Relaxed structures: Pb4S2SeTe

In Pb4S2SeTe, one Pb atom in 16 (next to 3 S, 1 Se and 2 Te) was replaced by Na or Al. All runs used one cell of 32 atoms, in which the atoms and the lattice relaxed.

Na substituting for Pb (next to 3 S, 1 Se and 2 Te) in Pb4S2SeTe (P2/m), 1 in 16, relaxed in PBE:
32
Lattice="5.0487 0 7.1116 -7.5806 8.7195 0.0054 -7.5806 -8.7195 0.0054" pbc="T T T"
Se -7.583 -4.365 0.007
Te -3.779 -2.186 0.012
Te -11.349 -2.126 0.025
Se -15.15 0 0.012
Te -11.349 2.126 0.025
Te -3.779 2.186 0.012
Se -7.583 4.365 0.007
Pb -6.414 -2.15 1.836
Pb -6.414 2.15 1.836
Pb -6.351 -6.551 1.891
Pb -2.484 -4.39 1.925
Pb -2.47 0 1.93
Pb -2.484 4.39 1.925
Pb -6.351 6.551 1.891
Na -10.031 0 2.031
S -1.267 -2.189 3.545
S -1.267 2.189 3.545
S -5.035 -4.362 3.554
S -8.845 -2.166 3.565
S -5.059 0 3.565
S 2.51 0 3.574
S -8.845 2.166 3.565
S -5.035 4.362 3.554
Pb -3.77 -6.575 5.182
Pb -7.624 -4.288 5.233
Pb -3.751 -2.179 5.238
Pb -7.646 0 5.173
Pb -0.074 0 5.207
Pb -3.751 2.179 5.238
Pb -7.624 4.288 5.233
Pb -3.77 6.575 5.182
Se -2.524 0 7.106

Al substituting for Pb (next to 3 S, 1 Se and 2 Te) in Pb4S2SeTe (P2/m), 1 in 16, relaxed in PBE:
32
Lattice="5.007 0.036 7.1413 -7.6155 8.8095 0.1186 -7.5447 -8.7468 -0.0194" pbc="T T T"
Se -7.48 -4.364 0.029
Te -3.834 2.242 0.077
Se -7.575 4.375 0.101
Te -11.131 1.803 0.395
Pb -6.342 -6.451 1.898
Pb -6.426 -2.006 1.863
Pb -6.409 6.551 1.92
Pb -2.572 -4.407 1.953
Pb -2.5 0.02 2.022
Pb -6.429 2.253 1.956
Pb -2.602 4.506 2.083
Al -10.354 0.407 2.616
S -9.159 -1.483 3.145
S -5.069 -4.413 3.566
S -1.192 -2.292 3.598
S -5.004 0.005 3.579
S -12.383 0.109 3.626
S -9.066 2.068 3.602
S -1.325 2.111 3.564
S -5.08 4.34 3.597
Pb -0.11 -4.286 5.292
Pb -3.8 -2.094 5.264
Pb -7.735 0.054 5.341
Pb -0.19 0.059 5.283
Pb -3.792 2.252 5.307
Pb -0.102 4.429 5.342
Pb -3.779 -6.415 5.357
Pb -3.756 6.717 5.357
Se -2.461 0.018 7.026
Te -6.344 -2.185 7.126
Te 1.25 -2.212 7.105
Se -2.587 8.776 7.225
